Relaxed structures from a DFT study of interstitial W in TiO2 (I41/amd)

They can include metastable forms and reference structures, such as a clean host or a free molecule. Learned potentials proposed many of the starting structures, and made any amorphous part.

A periodic cell (O96Ti48W, charge +6), relaxed in r2SCAN:
145
Lattice="0 -7.5551 9.58 0 7.5551 9.58 -11.3326 -7.5551 0" pbc="T T T"
O -3.759 -2.837 0.976
Ti -11.103 -8.298 1.226
Ti -7.662 -4.726 1.171
O -1.891 -1.124 1.436
O -5.753 -4.747 1.589
O -3.755 -4.797 3.127
O -3.754 -0.872 3.124
O -0.028 -0.871 3.127
O -7.576 -4.704 3.193
Ti -9.393 -8.492 3.63
Ti -9.468 -4.738 3.604
Ti -5.725 -4.727 3.627
Ti -1.893 -0.913 3.683
O -1.891 -2.837 3.906
O -9.446 -6.604 3.996
O -5.67 -6.615 3.995
O -5.605 -2.832 3.959
O -1.892 0.961 3.988
O -9.445 -8.497 5.563
O -9.498 -4.716 5.59
O -5.673 -4.724 5.562
O -1.888 -4.73 5.551
O -5.672 -0.941 5.562
O -1.89 -0.945 5.552
O -1.892 2.832 5.595
Ti -9.487 -10.389 5.928
Ti -9.326 -2.832 5.913
Ti -5.624 -2.832 5.928
Ti -9.433 -6.597 5.988
Ti -5.685 -6.623 5.988
Ti -1.888 -2.838 5.951
Ti -1.891 0.989 6.016
O -7.522 -2.833 6.344
O -3.759 -2.837 6.342
O -0.021 -2.838 6.343
O -7.558 -6.612 6.376
O -3.773 -6.577 6.393
O -3.773 0.903 6.396
O -0.009 0.906 6.394
O -0.074 4.718 6.5
O -9.495 -10.389 7.924
O -5.617 -2.833 7.923
O -1.889 -2.838 7.916
O -1.891 -6.731 7.976
O -9.447 -6.576 7.97
O -5.668 -6.646 7.97
O -9.319 -2.834 7.963
O -5.667 0.977 7.97
O -1.891 1.059 7.978
Ti -11.326 -6.631 8.338
Ti -3.789 -6.597 8.335
Ti -11.055 -2.837 8.297
Ti -3.749 -2.838 8.332
Ti -0.028 -2.839 8.332
Ti -3.787 0.922 8.339
Ti -7.692 -10.387 8.4
Ti -7.557 -6.611 8.38
Ti -7.419 -2.835 8.398
Ti -7.556 0.943 8.381
O -1.891 4.717 8.52
O -7.623 -8.501 8.78
O -7.488 -4.721 8.78
O -3.755 -4.734 8.759
O -0.026 -4.733 8.76
O -7.491 -0.947 8.781
O -3.752 -0.943 8.761
O -0.025 -0.94 8.76
O -3.88 -8.546 8.857
O -11.235 -4.683 8.86
O -11.237 -0.99 8.858
O -3.876 2.87 8.86
O -11.322 -10.392 10.321
O -3.793 -2.84 10.322
W -1.89 4.716 10.314
O -7.617 -10.387 10.357
O -7.557 -6.611 10.355
O -3.736 -6.563 10.374
O -0.047 -6.563 10.375
O -7.497 -2.835 10.357
O -7.558 0.944 10.359
O -3.738 0.886 10.377
O -0.045 0.889 10.375
O -0.022 4.718 10.559
Ti -7.661 -8.489 10.752
Ti -4.013 -8.298 10.802
Ti -11.102 -4.932 10.807
Ti -7.455 -4.726 10.751
Ti -3.76 -4.673 10.771
Ti -0.022 -4.67 10.769
Ti -3.76 -1.009 10.771
Ti -0.021 -1.005 10.769
Ti -7.456 -0.934 10.751
Ti -4.012 2.621 10.807
O -1.891 3.002 11.018
O -9.482 -12.3 11.187
O -9.482 -8.482 11.187
O -5.753 -8.476 11.169
O -9.361 -4.75 11.171
O -5.633 -4.748 11.187
O -1.891 -4.686 11.18
O -1.891 -0.993 11.179
O -9.363 -0.924 11.169
O -5.634 -0.927 11.187
O -0.027 2.756 12.707
O -7.576 -8.513 12.772
O -7.538 -4.706 12.773
O -3.767 -4.69 12.757
O -0.015 -4.691 12.757
O -7.541 -0.959 12.773
O -3.768 -0.981 12.757
O -0.014 -0.979 12.756
Ti -1.889 -4.764 13.146
Ti -1.893 -0.911 13.143
Ti -9.47 -8.483 13.184
Ti -5.726 -8.489 13.206
Ti -9.385 -4.732 13.207
Ti -5.643 -4.741 13.184
Ti -5.651 -0.926 13.183
Ti -1.889 2.793 13.262
O -9.51 -2.834 13.54
O -9.431 -10.388 13.581
O -9.444 -6.617 13.575
O -5.669 -6.605 13.575
O -5.683 -2.834 13.579
O -1.889 -2.837 13.591
O -1.893 0.92 13.566
O -9.439 -4.726 15.143
O -9.499 -8.505 15.17
O -5.614 -4.718 15.17
O -1.89 -0.951 15.173
O -5.617 -0.949 15.169
Ti -1.89 -2.838 15.42
Ti -5.787 -2.833 15.489
Ti -9.432 -6.622 15.571
Ti -5.683 -6.599 15.571
Ti -1.892 0.89 15.594
O -7.591 -2.831 15.922
O -7.557 -6.612 15.96
O -0.008 0.977 15.973
O -3.707 -2.836 16.08
O -5.795 -2.837 17.542
O -9.447 -6.647 17.55
Ti -11.326 -6.6 17.916
Ti -4.06 -2.838 17.877
O -7.624 -4.721 18.361

A periodic cell (O96Ti48W, charge +3, atomic moments summing to 0.9 μB), relaxed in r2SCAN:
145
Lattice="0 -7.5551 9.58 0 7.5551 9.58 -11.3326 -7.5551 0" pbc="T T T"
O -3.925 -2.835 0.861
Ti -7.636 -4.72 1.176
O -1.893 -1.166 1.445
O -5.738 -4.775 1.6
O -3.76 -4.763 3.128
O -3.76 -0.901 3.131
O -0.026 -0.899 3.13
O -7.571 -4.703 3.191
Ti -9.414 -8.489 3.62
Ti -9.457 -4.717 3.605
Ti -5.705 -4.724 3.619
Ti -1.896 -0.931 3.657
O -9.449 -6.606 3.995
O -5.665 -6.61 3.995
O -5.625 -2.831 3.976
O -1.891 -2.834 3.964
O -1.892 0.947 3.98
O -1.888 -4.728 5.548
O -9.447 -8.496 5.567
O -9.451 -4.719 5.581
O -5.666 -4.721 5.568
O -5.666 -0.942 5.57
O -1.891 -0.942 5.553
O -1.889 2.827 5.583
Ti -9.455 -10.384 5.969
Ti -9.434 -6.599 5.985
Ti -5.676 -6.617 5.986
Ti -9.408 -2.828 5.965
Ti -5.655 -2.832 5.971
Ti -1.888 -2.836 5.978
Ti -1.889 0.971 6
O -7.555 -6.61 6.384
O -3.776 -6.599 6.385
O -7.534 -2.833 6.363
O -3.765 -2.835 6.372
O -0.013 -2.833 6.371
O -3.776 0.933 6.385
O -0.002 0.932 6.384
O -0.017 4.722 6.381
O -9.463 -10.388 7.949
O -9.384 -2.828 7.941
O -9.443 -6.6 7.967
O -5.666 -6.622 7.968
O -1.889 -6.63 7.96
O -5.647 -2.834 7.951
O -1.888 -2.837 7.95
O -5.667 0.957 7.969
O -1.888 0.958 7.962
O -1.888 4.72 8.132
Ti -11.236 -2.836 8.321
Ti -7.593 -10.387 8.372
Ti -11.329 -6.624 8.35
Ti -7.554 -6.61 8.377
Ti -3.78 -6.602 8.352
Ti -7.516 -2.832 8.376
Ti -3.771 -2.835 8.359
Ti -0.005 -2.836 8.357
Ti -7.555 0.946 8.378
Ti -3.78 0.934 8.353
O -7.587 -8.5 8.782
O -3.791 -8.496 8.801
O -11.317 -4.728 8.8
O -7.524 -4.72 8.783
O -3.769 -4.723 8.781
O -0.006 -4.723 8.78
O -11.321 -0.942 8.799
O -7.519 -0.944 8.783
O -3.769 -0.947 8.78
O -0.006 -0.947 8.78
O -3.789 2.827 8.8
W -1.898 4.72 10.106
O -7.572 -10.386 10.363
O -7.559 -6.609 10.358
O -3.751 -6.588 10.376
O -0.031 -6.589 10.375
O -11.203 -2.835 10.439
O -7.54 -2.831 10.364
O -3.78 -2.835 10.357
O -0.004 -2.835 10.356
O -7.562 0.947 10.359
O -3.753 0.919 10.376
O -0.03 0.918 10.375
Ti -7.634 -8.495 10.755
Ti -3.971 -8.387 10.776
Ti -11.145 -4.838 10.775
Ti -7.482 -4.721 10.756
Ti -3.765 -4.693 10.771
Ti -0.019 -4.694 10.771
Ti -3.767 -0.976 10.772
Ti -0.016 -0.979 10.771
Ti -7.482 -0.939 10.756
Ti -11.146 -0.834 10.777
Ti -3.972 2.72 10.776
O -1.892 3.049 11.023
O -9.47 -12.284 11.184
O -9.468 -8.49 11.183
O -5.737 -8.446 11.181
O -9.38 -4.769 11.178
O -5.647 -4.733 11.183
O -1.891 -4.704 11.184
O -1.891 -0.966 11.182
O -9.381 -0.898 11.178
O -5.647 -0.934 11.183
O -0.025 2.789 12.709
O -7.571 -8.512 12.771
O -7.547 -4.705 12.771
O -3.772 -4.711 12.763
O -0.011 -4.711 12.763
O -7.548 -0.955 12.771
O -3.773 -0.957 12.762
O -0.011 -0.955 12.762
Ti -9.458 -8.496 13.185
Ti -5.707 -8.49 13.201
Ti -9.412 -4.723 13.199
Ti -5.659 -4.72 13.184
Ti -1.892 -4.745 13.161
Ti -5.661 -0.943 13.184
Ti -1.893 -0.922 13.156
Ti -1.89 2.818 13.232
O -9.456 -10.385 13.573
O -9.449 -6.608 13.574
O -5.666 -6.607 13.577
O -9.491 -2.829 13.555
O -5.66 -2.831 13.57
O -1.891 -2.833 13.591
O -1.894 0.941 13.556
O -9.446 -4.719 15.147
O -9.45 -8.495 15.159
O -5.661 -4.721 15.159
O -5.661 -0.942 15.158
O -1.888 -0.938 15.16
Ti -5.704 -2.83 15.543
Ti -1.89 -2.832 15.473
Ti -9.435 -6.614 15.565
Ti -5.677 -6.6 15.567
Ti -1.889 0.916 15.577
O -7.577 -2.83 15.94
O -7.556 -6.608 15.965
O -3.761 -2.831 15.959
O -0.002 0.956 15.963
O -9.444 -6.623 17.547
O -5.728 -2.836 17.518
Ti -11.329 -6.604 17.931
Ti -3.872 -2.833 17.899
O -7.59 -4.719 18.362

A periodic cell (O96Ti48W, charge +5, atomic moments summing to 0.9 μB), relaxed in r2SCAN:
145
Lattice="0 -7.5551 9.58 0 7.5551 9.58 -11.3326 -7.5551 0" pbc="T T T"
O -3.798 -2.875 0.831
Ti -7.651 -4.724 1.182
O -1.877 -1.499 1.176
O -5.745 -4.702 1.609
O -3.666 -0.905 3.091
O -0.091 -0.904 3.095
O -3.784 -4.785 3.204
O -7.584 -4.716 3.198
Ti -9.436 -8.491 3.606
Ti -9.472 -4.741 3.605
Ti -5.659 -0.935 3.604
Ti -5.748 -4.72 3.667
Ti -1.879 -0.961 3.742
O -9.487 -6.617 4.002
O -5.685 -6.608 4.009
O -1.88 -2.86 4.014
O -5.598 -2.824 3.993
O -1.879 0.955 4.023
O -9.5 -8.487 5.575
O -9.42 -4.721 5.569
O -5.707 -4.719 5.593
O -1.877 -4.75 5.597
O -1.883 -0.951 5.598
O -5.588 -0.931 5.575
O -1.877 2.852 5.623
Ti -9.331 -2.835 5.908
Ti -9.471 -10.368 5.969
Ti -9.45 -6.595 5.999
Ti -5.688 -6.626 6.007
Ti -1.881 -2.872 6.012
Ti -5.621 -2.811 5.971
Ti -5.642 0.957 6.006
Ti -1.877 0.987 6.006
O -7.577 -6.654 6.409
O -3.777 -6.593 6.398
O -3.751 -2.864 6.397
O -0.011 -2.862 6.396
O -11.302 -2.819 6.373
O -7.504 -2.778 6.378
O -3.756 0.982 6.423
O -0.003 0.975 6.419
O -9.473 -10.379 7.966
O -1.881 -6.701 7.982
O -5.672 -6.588 7.977
O -9.474 -6.458 8.011
O -9.346 -2.982 7.962
O -5.623 -2.817 7.967
O -1.881 -2.819 7.988
O -1.878 0.875 7.982
O -5.62 1.091 8.011
O -1.883 4.919 8.062
Ti -11.112 -2.763 8.235
Ti -3.79 -6.588 8.348
Ti -7.645 -10.384 8.404
Ti -7.567 -6.602 8.393
Ti -7.454 -2.828 8.404
Ti -3.754 -2.826 8.385
Ti -0.01 -2.837 8.383
Ti -3.738 0.929 8.391
Ti -0.018 0.913 8.392
Ti -7.525 0.955 8.395
O -11.314 -8.479 8.781
O -7.569 -8.496 8.785
O -3.935 -8.511 8.769
O -7.455 -4.718 8.803
O -3.76 -4.725 8.793
O -0.003 -4.728 8.794
O -11.158 -0.958 8.773
O -7.531 -0.941 8.788
O -3.774 -0.92 8.785
O -3.359 2.969 8.922
O -0.406 2.981 8.926
W -1.873 4.323 9.896
O -11.322 -10.381 10.365
O -7.597 -10.384 10.373
O -11.263 -6.612 10.369
O -7.548 -6.614 10.376
O -3.641 -6.624 10.375
O -0.122 -6.623 10.376
O -11.286 -2.876 10.428
O -7.503 -2.83 10.374
O -3.772 -2.826 10.366
O -7.538 0.943 10.379
O -3.838 0.944 10.375
Ti -11.322 -8.53 10.799
Ti -7.588 -8.495 10.771
Ti -3.88 -8.424 10.758
Ti -7.438 -4.725 10.759
Ti -3.736 -4.71 10.774
Ti -0.026 -4.71 10.776
Ti -3.773 -0.974 10.799
Ti -11.209 -0.867 10.762
Ti -7.506 -0.939 10.771
Ti -11.106 -4.851 10.91
Ti -3.983 2.704 10.909
O -9.484 -12.329 11.183
O -9.436 -8.491 11.201
O -5.665 -8.515 11.173
O -5.609 -4.774 11.184
O -9.345 -4.718 11.19
O -1.881 -4.676 11.203
O -9.426 -0.953 11.174
O -5.659 -0.944 11.202
O -1.88 -0.911 11.178
O -1.88 2.902 11.183
O -11.323 -8.505 12.766
O -7.518 -8.494 12.777
O -11.308 -4.786 12.783
O -7.507 -4.712 12.78
O -3.75 -4.698 12.772
O -0.01 -4.696 12.772
O -7.574 -0.94 12.779
O -3.771 -0.947 12.767
Ti -9.427 -8.475 13.183
Ti -9.335 -4.724 13.249
Ti -5.616 -4.745 13.187
Ti -1.878 -4.736 13.188
Ti -5.669 -0.922 13.184
Ti -1.883 -0.928 13.156
Ti -1.875 2.792 13.277
O -9.413 -10.382 13.565
O -9.407 -6.608 13.587
O -5.604 -6.619 13.58
O -9.496 -2.824 13.573
O -5.676 -2.829 13.567
O -1.881 -2.824 13.613
O -1.88 0.929 13.582
O -9.438 -8.498 15.17
O -9.383 -4.72 15.174
O -5.675 -4.725 15.15
O -5.656 -0.946 15.172
O -1.882 -0.948 15.17
Ti -5.762 -2.838 15.488
Ti -1.882 -2.822 15.508
Ti -9.403 -6.625 15.59
Ti -1.879 0.887 15.61
O -7.516 -6.658 15.99
O -11.315 -6.598 15.978
O -7.588 -2.781 15.957
O -3.791 -2.824 15.956
O -5.749 -2.98 17.544
O -9.421 -6.588 17.557
Ti -3.986 -2.763 17.819
Ti -11.308 -6.594 17.927
O -7.635 -4.719 18.382

A periodic cell (O96Ti48W, charge +6), relaxed in r2SCAN:
145
Lattice="0 -7.5551 9.58 0 7.5551 9.58 -11.3326 -7.5551 0" pbc="T T T"
W -9.448 -6.268 0.398
O -3.793 -2.833 0.793
Ti -7.316 -4.552 1.301
O -5.574 -4.768 1.582
O -1.903 -0.935 1.588
O -11.247 -8.558 3.101
O -3.743 -4.725 3.19
O -7.552 -4.649 3.168
O -3.754 -0.953 3.194
Ti -5.657 -0.974 3.598
Ti -1.896 -0.955 3.602
Ti -9.444 -8.485 3.716
Ti -9.447 -4.678 3.7
Ti -5.574 -4.727 3.655
O -9.441 -6.587 3.986
O -5.734 -6.622 3.975
O -5.647 -2.836 3.997
O -1.845 -2.833 3.998
O -1.818 0.935 3.974
O -9.444 -8.493 5.577
O -9.451 -4.697 5.581
O -5.619 -4.728 5.575
O -1.88 -4.726 5.572
O -1.834 -0.957 5.565
O -5.688 -0.946 5.592
O -1.943 2.829 5.575
Ti -5.713 -6.638 5.947
Ti -5.533 0.94 5.889
Ti -1.842 0.922 5.946
Ti -9.447 -10.432 6.003
Ti -9.442 -6.586 5.985
Ti -9.446 -2.775 6.029
Ti -5.635 -2.825 5.999
Ti -1.878 -2.85 5.995
O -11.322 -10.393 6.414
O -3.828 -6.665 6.363
O -11.312 -6.58 6.376
O -7.579 -6.578 6.378
O -7.55 -2.864 6.391
O -3.749 -2.793 6.397
O -3.731 0.891 6.361
O -0.009 4.693 6.392
O -5.72 -6.627 7.947
O -1.838 0.934 7.946
O -9.447 -10.361 7.985
O -9.446 -6.623 7.964
O -2.023 -6.444 7.973
O -1.856 -2.986 8.004
O -5.654 -2.852 7.965
O -9.446 -2.712 7.976
O -5.535 1.105 7.971
O -1.905 4.7 7.965
Ti -0.299 -6.665 8.247
Ti -7.26 0.891 8.248
Ti -7.533 -2.848 8.332
Ti -0.023 4.709 8.332
Ti -11.311 -10.34 8.374
Ti -7.585 -10.349 8.374
Ti -11.307 -6.597 8.364
Ti -7.585 -6.603 8.367
Ti -3.92 -6.616 8.413
Ti -3.758 -2.841 8.384
Ti -3.64 0.939 8.41
O -7.561 -8.514 8.773
O -3.802 -8.503 8.781
O -11.318 -4.713 8.782
O -7.573 -4.713 8.782
O -3.896 -4.723 8.797
O -0.003 -0.958 8.771
O -7.35 -0.924 8.789
O -3.751 -0.948 8.779
O -3.669 2.831 8.798
O -0.209 6.631 8.79
O -10.985 -12.432 8.936
O -0.003 0.941 10.35
O -11.291 -14.152 10.448
O -7.489 -10.365 10.37
O -7.549 -6.614 10.351
O -3.85 -6.615 10.366
O -11.194 -2.843 10.371
O -7.689 -2.841 10.37
O -3.763 -2.831 10.371
O -0.062 -2.809 10.367
O -3.701 0.939 10.365
O -7.6 0.961 10.44
Ti -3.898 -4.714 10.75
Ti -7.55 -8.453 10.797
Ti -3.822 -8.51 10.767
Ti -11.296 -4.749 10.773
Ti -7.59 -4.748 10.771
Ti -7.433 -1.075 10.771
Ti -3.729 -0.954 10.768
Ti -0.002 -0.898 10.797
O -9.445 -0.471 10.804
Ti -3.658 2.836 10.752
Ti -0.119 6.477 10.773
Ti -0.24 -4.552 10.88
O -9.443 -12.356 11.136
O -9.443 -8.524 11.176
O -5.669 -8.505 11.2
O -9.443 -4.779 11.205
O -1.982 -4.763 11.161
O -5.72 -4.665 11.183
O -1.883 -0.951 11.199
O -5.65 -0.933 11.167
O -1.835 2.891 11.183
O 0 -4.648 12.746
O -7.641 -1.004 12.68
O -11.331 -8.472 12.761
O -7.555 -8.474 12.762
O -11.314 -4.762 12.77
O -7.573 -4.759 12.772
O -3.811 -4.725 12.772
O -3.799 -0.952 12.773
Ti -9.441 -8.524 13.148
Ti -9.445 -4.697 13.184
Ti -5.71 -4.698 13.185
Ti -1.988 -4.722 13.235
Ti -5.657 -0.96 13.181
Ti -1.893 -0.972 13.179
Ti -1.85 2.857 13.183
O -9.441 -10.366 13.573
O -9.44 -6.618 13.624
O -5.625 -6.617 13.569
O -9.445 -2.849 13.595
O -5.707 -2.833 13.578
O -1.905 -2.834 13.574
O -1.928 0.939 13.569
O -5.731 -0.959 15.146
O -9.448 -8.498 15.178
O -9.449 -4.739 15.208
O -5.682 -4.726 15.153
O -1.872 -0.946 15.172
Ti -9.443 -6.625 15.487
Ti -2.022 0.944 15.469
Ti -5.679 -2.852 15.581
Ti -1.924 -2.824 15.583
O -7.561 -6.63 16.012
O -7.57 -2.842 15.996
O -3.809 -2.793 15.979
O 0 0.924 16.012
O -5.702 -2.981 17.583
O -9.444 -6.824 17.805
Ti -3.802 -2.843 17.968
O -7.896 -4.867 18.51

A periodic cell (O96Ti48W, charge +3, atomic moments summing to 0.9 μB), relaxed in r2SCAN:
145
Lattice="0 -7.5551 9.58 0 7.5551 9.58 -11.3326 -7.5551 0" pbc="T T T"
O -3.779 -2.833 0.827
Ti -11.328 -8.513 1.221
Ti -7.599 -4.725 1.193
O -5.662 -4.722 1.616
O -1.893 -0.935 1.622
O -7.622 -4.722 3.177
O -3.78 -0.96 3.197
O -0.003 -0.966 3.204
O -3.782 -4.725 3.357
Ti -9.448 -8.5 3.611
Ti -9.488 -4.724 3.612
Ti -5.775 -4.722 3.551
Ti -1.891 -0.942 3.588
O -9.482 -6.612 4.015
O -5.683 -6.615 4.032
O -5.677 -2.832 4.036
O -1.887 -2.835 4.038
O -1.894 0.94 4.017
W -3.768 -4.721 5.339
O -9.44 -8.502 5.591
O -9.457 -4.725 5.597
O -5.629 -0.928 5.611
O -1.922 -0.928 5.612
O -1.879 2.829 5.59
O -5.799 -4.723 5.668
O -1.742 -4.725 5.673
Ti -9.363 -10.39 5.988
Ti -5.85 -6.725 6.012
Ti -9.518 -6.618 5.988
Ti -9.518 -2.834 5.987
Ti -5.852 -2.724 6.018
Ti -1.696 -2.726 6.018
Ti -5.648 0.969 6.005
Ti -1.901 0.968 6.008
O -3.774 -6.384 6.252
O -3.775 -3.061 6.262
O -11.264 -10.339 6.413
O -7.615 -6.661 6.411
O -7.617 -2.79 6.413
O -0.019 0.924 6.42
O -3.775 0.968 6.419
O -0.02 4.737 6.417
O -5.636 -6.655 7.944
O -1.913 -6.656 7.943
O -5.639 -2.79 7.948
O -1.911 -2.79 7.947
O -9.43 -10.407 8.005
O -9.45 -6.598 8.005
O -9.453 -2.85 8.005
O -5.655 0.959 7.997
O -1.896 0.96 7.999
O -1.896 4.704 7.996
Ti -11.295 -14.173 8.435
Ti -11.294 -10.385 8.438
Ti -7.538 -10.389 8.416
Ti -7.585 -6.619 8.435
Ti -7.591 -2.831 8.439
Ti -7.539 0.938 8.417
Ti -3.776 0.927 8.394
Ti -0.009 0.94 8.42
Ti -0.013 4.724 8.418
Ti -3.774 -6.626 8.475
Ti -3.775 -2.822 8.474
O -7.546 -8.502 8.807
O -3.776 -8.507 8.796
O -7.499 -4.724 8.788
O -3.775 -4.723 8.782
O -0.05 -4.724 8.789
O -7.549 -0.947 8.808
O -3.776 -0.939 8.796
O -0.001 -0.946 8.81
O -3.778 2.833 8.845
O 0.001 2.831 8.805
O -0.004 6.609 8.809
O -7.553 -10.39 10.392
O -7.554 -6.616 10.382
O -3.778 -6.616 10.364
O -0.004 -6.616 10.383
O -7.56 -2.834 10.384
O -3.78 -2.831 10.364
O -0.001 -2.834 10.384
O -7.55 0.941 10.394
O -3.78 0.944 10.407
O -0.01 0.942 10.395
O -0.007 4.72 10.393
Ti -3.779 2.834 10.733
Ti -11.326 -8.491 10.801
Ti -7.567 -8.513 10.798
Ti -3.779 -8.537 10.813
Ti -11.29 -4.725 10.773
Ti -7.541 -4.726 10.779
Ti -3.778 -4.723 10.799
Ti -0.016 -4.725 10.782
Ti -7.568 -0.936 10.8
Ti -3.78 -0.909 10.809
O -9.47 -12.281 11.174
O -9.446 -8.5 11.195
O -5.666 -8.49 11.2
O -9.419 -4.728 11.172
O -5.653 -4.724 11.185
O -1.904 -4.725 11.186
O -5.667 -0.961 11.198
O -1.894 -0.961 11.2
O -9.448 -0.944 11.196
O -1.898 2.831 11.193
O -7.557 -8.519 12.781
O -11.268 -4.717 12.754
O -7.535 -4.725 12.759
O -3.779 -4.726 12.766
O -0.022 -4.725 12.762
O -7.558 -0.931 12.781
O -3.78 -0.927 12.775
O -0.003 -0.931 12.783
Ti -1.788 2.829 13.128
Ti -9.447 -8.5 13.19
Ti -5.672 -8.493 13.164
Ti -9.405 -4.722 13.19
Ti -5.663 -4.725 13.172
Ti -1.896 -4.729 13.175
Ti -5.671 -0.954 13.162
Ti -1.891 -0.957 13.165
O -9.483 -10.392 13.595
O -9.412 -6.611 13.595
O -5.665 -6.613 13.596
O -9.408 -2.836 13.596
O -5.663 -2.836 13.594
O -1.897 -2.837 13.595
O -1.878 0.939 13.614
O -9.438 -8.503 15.17
O -9.426 -4.725 15.178
O -5.669 -4.725 15.168
O -5.624 -0.966 15.188
O -1.926 -0.967 15.19
Ti -9.363 -6.618 15.567
Ti -5.646 -2.864 15.58
Ti -1.902 -2.865 15.583
Ti -1.697 0.829 15.592
O -11.265 -6.668 15.992
O -7.531 -6.63 15.998
O -3.775 -2.864 15.997
O -7.529 -2.82 15.996
O -9.431 -6.595 17.585
O -5.654 -2.849 17.575
Ti -3.777 -2.814 17.973
O -7.548 -4.725 18.385

A periodic cell (O96Ti48W, charge +5, atomic moments summing to 0.9 μB), relaxed in r2SCAN:
145
Lattice="0 -7.5551 9.58 0 7.5551 9.58 -11.3326 -7.5551 0" pbc="T T T"
O -3.73 -2.831 0.801
Ti -0.011 -0.955 1.24
Ti -7.365 -4.718 1.266
O -5.584 -4.715 1.625
O -1.892 -0.919 1.611
O -7.607 -4.719 3.127
O -3.758 -4.721 3.226
O -0.001 -0.97 3.192
O -3.782 -0.942 3.198
Ti -9.449 -8.454 3.574
Ti -5.597 -4.718 3.638
Ti -5.658 -0.951 3.59
Ti -1.906 -0.934 3.592
Ti -9.449 -4.719 3.705
O -9.447 -6.608 3.988
O -5.703 -6.604 3.993
O -5.702 -2.832 3.992
O -1.898 -2.83 4.017
O -1.86 0.949 3.993
O -9.445 -8.483 5.598
O -9.45 -4.717 5.556
O -5.672 -4.717 5.577
O -1.833 -4.719 5.614
O -5.672 -0.942 5.584
O -1.889 -0.942 5.585
O -1.886 2.835 5.578
Ti -9.447 -10.358 5.913
Ti -9.444 -6.636 6.005
Ti -5.686 -6.616 5.972
Ti -9.448 -2.8 6.001
Ti -5.69 -2.818 5.972
Ti -1.944 -2.825 5.956
Ti -5.611 0.94 5.954
Ti -1.867 0.935 5.971
O -11.322 -6.586 6.399
O -7.57 -6.581 6.399
O -3.797 -6.59 6.389
O -11.322 -2.851 6.399
O -7.571 -2.854 6.4
O -3.799 -2.846 6.389
O -3.761 0.966 6.386
O -11.307 -10.325 6.468
O -9.447 -6.57 7.978
O -5.704 -6.623 7.973
O -1.978 -6.631 7.992
O -9.447 -2.862 7.976
O -5.705 -2.805 7.972
O -1.98 -2.802 7.991
O -5.578 0.907 7.99
O -1.856 0.931 7.973
O -1.855 4.74 7.972
O -9.445 -10.588 8.164
Ti -7.317 -10.208 8.373
Ti -11.314 -6.558 8.39
Ti -7.58 -6.554 8.387
Ti -3.885 -6.607 8.411
Ti -11.312 -2.874 8.389
Ti -7.581 -2.873 8.387
Ti -3.887 -2.823 8.413
Ti -0.241 -2.66 8.375
Ti -7.317 0.774 8.373
Ti -3.673 0.946 8.412
O -0.051 -4.717 8.684
O -11.297 -8.457 8.785
O -7.596 -8.452 8.784
O -3.776 -8.494 8.803
O -7.55 -4.714 8.825
O -3.833 -4.716 8.803
O -11.297 -0.977 8.784
O -7.601 -0.979 8.785
O -3.775 -0.941 8.807
O -3.736 2.836 8.8
O -0.007 2.838 8.825
W -9.435 -12.272 8.918
O -7.495 -10.402 10.327
O -0.073 -6.589 10.331
O -0.079 -2.847 10.332
O -7.495 0.969 10.326
O -11.321 -6.608 10.39
O -7.578 -6.606 10.391
O -3.835 -6.604 10.381
O -11.321 -2.825 10.39
O -7.574 -2.824 10.392
O -3.835 -2.831 10.384
O -3.731 0.95 10.381
O -9.454 -12.272 10.811
Ti -7.555 -8.476 10.818
Ti -3.781 -8.494 10.78
Ti -11.321 -4.715 10.82
Ti -7.58 -4.716 10.823
Ti -3.877 -4.717 10.776
Ti -0.208 -4.719 10.846
Ti -7.555 -0.959 10.82
Ti -3.783 -0.941 10.783
Ti -0.012 -0.924 10.82
Ti -3.693 2.837 10.775
O -9.449 -8.568 11.189
O -5.672 -8.517 11.189
O -9.449 -4.713 11.232
O -5.706 -4.718 11.229
O -1.984 -4.722 11.205
O -1.893 -0.96 11.193
O -9.449 -0.866 11.191
O -5.672 -0.915 11.191
O -1.861 2.837 11.225
O -11.29 -12.273 12.706
O -7.563 -8.463 12.769
O -11.321 -4.719 12.807
O -7.577 -4.716 12.808
O -3.807 -4.715 12.809
O -7.564 -0.972 12.771
O -3.782 -0.941 12.782
O 0 -0.911 12.772
Ti -9.448 -8.536 13.151
Ti -9.451 -4.715 13.203
Ti -5.7 -4.717 13.216
Ti -1.97 -4.72 13.222
Ti -1.906 -0.953 13.174
Ti -5.658 -0.929 13.174
Ti -1.867 2.835 13.212
O -9.446 -10.383 13.567
O -9.445 -6.61 13.613
O -5.662 -6.608 13.597
O -9.45 -2.824 13.615
O -5.665 -2.828 13.598
O -1.859 -2.834 13.573
O -1.896 0.946 13.597
O -9.448 -8.508 15.176
O -9.446 -4.718 15.233
O -5.73 -4.719 15.197
O -5.672 -0.939 15.165
O -1.889 -0.943 15.166
Ti -9.441 -6.634 15.49
Ti -5.617 -2.825 15.536
Ti -1.938 0.941 15.535
Ti -1.871 -2.823 15.552
O -11.308 -6.668 16.047
O -7.585 -6.67 16.046
O -7.584 -2.767 16.047
O -3.76 -2.848 15.967
O -5.578 -2.792 17.571
O -9.445 -6.401 17.743
Ti -3.672 -2.825 17.992
Ti -0.239 0.78 17.953
O -7.496 -4.717 18.248
